Relaxed structures: CrSn4Se8

One point defect at a time was put into CrSn4Se8: Se vacancy (3-fold site); Sn vacancy (site 1 of 2); B interstitial. The perfect cell has 26 atoms. Its lattice was held, and the atoms relaxed.

CrSn4Se8 (R-3m), spin-polarized, relaxed in PBEsol:
{"group": "R-3m", "cell": {"a": 7.741, "c": 18.488}, "sites": [["Cr", "3a", 0, 0, 0], ["Se", "6c", 0, 0, 0.2537], ["Se", "18h", 0.02, 0.51, 0.7418], ["Sn", "3b", 0, 0, 0.5], ["Sn", "9d", 0, 0.5, 0.5]]}

CrSn4Se8 (R-3m), spin-polarized, relaxed in r2SCAN:
{"group": "R-3m", "cell": {"a": 7.853, "c": 18.83}, "sites": [["Cr", "3a", 0, 0, 0], ["Se", "6c", 0, 0, 0.25], ["Se", "18h", 0.0198, 0.5099, 0.7455], ["Sn", "3b", 0, 0, 0.5], ["Sn", "9d", 0, 0.5, 0.5]]}

A neutral Se vacancy (3-fold site) in CrSn4Se8 (R-3m), 26-atom cell, spin-polarized, relaxed in PBEsol:
25
Lattice="-7.7414 0 0 -3.8707 -6.7043 0 3.8707 -2.2348 12.3252" pbc="T T T"
Cr -3.9 -6.69 0.031
Se -3.805 -4.586 1.32
Se -1.804 -1.12 1.321
Se -5.968 -1.026 1.333
Se -7.497 -4.611 1.51
Sn -9.549 -5.529 2.958
Sn -7.729 -2.376 2.96
Sn -3.887 -2.227 3.083
Sn -5.648 -5.68 3.275
Se -1.828 -3.417 4.782
Se -7.899 -6.575 4.876
Se -5.999 -3.284 4.878
Cr -0.049 -4.444 6.117
Se -5.98 -5.49 7.536
Se -1.848 -5.487 7.572
Se -0.045 -2.365 7.572
Se -3.874 -2.236 7.64
Sn -0.025 -6.693 9.229
Sn 1.91 -3.341 9.229
Sn -3.902 -6.689 9.254
Sn -1.96 -3.341 9.251
Se -0.031 -4.455 10.843
Se -5.958 -7.883 10.914
Se -1.824 -7.889 10.912
Se -3.896 -4.312 10.914

A neutral Sn vacancy (site 1 of 2) in CrSn4Se8 (R-3m), 26-atom cell, spin-polarized, relaxed in PBEsol:
{"group": "R-3m", "cell": {"a": 7.741, "c": 36.976}, "sites": [["Cr", "6c", 0, 0, 0.2465], ["Se", "6c", 0, 0, 0.1238], ["Se", "6c", 0, 0, 0.376], ["Se", "18h", 0.0219, 0.511, 0.878], ["Se", "18h", 0.0221, 0.5111, 0.3785], ["Sn", "3a", 0, 0, 0], ["Sn", "9d", 0, 0.5, 0.5], ["Sn", "9e", 0, 0.5, 0]]}

A neutral Sn vacancy (site 1 of 2) in CrSn4Se8 (R-3m), 26-atom cell, spin-polarized, relaxed in r2SCAN:
{"group": "R-3m", "cell": {"a": 7.853, "c": 37.66}, "sites": [["Cr", "6c", 0, 0, 0.2459], ["Se", "6c", 0, 0, 0.1254], ["Se", "6c", 0, 0, 0.3744], ["Se", "18h", 0.0231, 0.5115, 0.8765], ["Se", "18h", 0.0233, 0.5116, 0.3769], ["Sn", "3a", 0, 0, 0], ["Sn", "9d", 0, 0.5, 0.5], ["Sn", "9e", 0, 0.5, 0]]}

A neutral B interstitial in CrSn4Se8 (R-3m), 26-atom cell, spin-polarized, relaxed in PBEsol:
27
Lattice="-7.7414 0 0 -3.8707 -6.7043 0 3.8707 -2.2348 12.3252" pbc="T T T"
Cr -3.855 -6.689 0.07
Se -5.877 -0.993 1.414
Se -1.834 -0.993 1.414
Se -3.855 -4.546 1.469
Se -7.726 -4.439 1.481
Sn -7.726 -2.183 3.044
Sn -5.789 -5.531 3.102
Sn -1.921 -5.531 3.102
Sn -3.855 -2.156 3.109
Se -3.855 -6.68 4.683
Se -5.911 -3.324 4.736
Se -1.799 -3.324 4.736
Se -7.726 -6.478 4.782
Cr 0.016 -4.309 6.142
Se -5.745 -5.412 7.37
Se -1.965 -5.412 7.37
Se -3.855 -2.493 7.423
Se 0.016 -2.279 7.58
Sn -7.726 -6.818 8.269
Sn -3.855 -6.636 9.274
Sn -1.913 -3.354 9.321
Sn 1.944 -3.354 9.321
B 0.016 -6.611 10.482
Se 0.016 -4.668 11.03
Se -6.038 -7.664 11.056
Se -1.672 -7.664 11.056
Se -3.855 -4.33 11.059

A neutral B interstitial in CrSn4Se8 (R-3m), 26-atom cell, spin-polarized, relaxed in r2SCAN:
27
Lattice="-7.8531 0 0 -3.9266 -6.801 0 3.9266 -2.267 12.5534" pbc="T T T"
Cr -3.911 -6.787 0.071
Se -3.911 -4.621 1.547
Se -5.976 -1.007 1.495
Se -1.845 -1.007 1.495
Se -7.837 -4.494 1.571
Sn -5.871 -5.61 3.148
Sn -1.951 -5.61 3.148
Sn 0.016 -2.209 3.097
Sn -3.911 -2.186 3.179
Se -3.911 -6.774 4.699
Se -5.998 -3.371 4.75
Se -1.823 -3.371 4.75
Se -7.837 -6.584 4.788
Cr 0.016 -4.35 6.24
Se -5.851 -5.498 7.562
Se -1.97 -5.498 7.562
Se -3.911 -2.495 7.641
Se 0.016 -2.301 7.81
Sn -7.837 -6.898 8.435
Sn -3.911 -6.747 9.414
Sn -1.943 -3.407 9.513
Sn 1.974 -3.407 9.513
B 0.016 -6.724 10.646
Se -6.141 -7.775 11.23
Se -1.681 -7.775 11.23
Se 0.016 -4.758 11.186
Se -3.911 -4.397 11.208
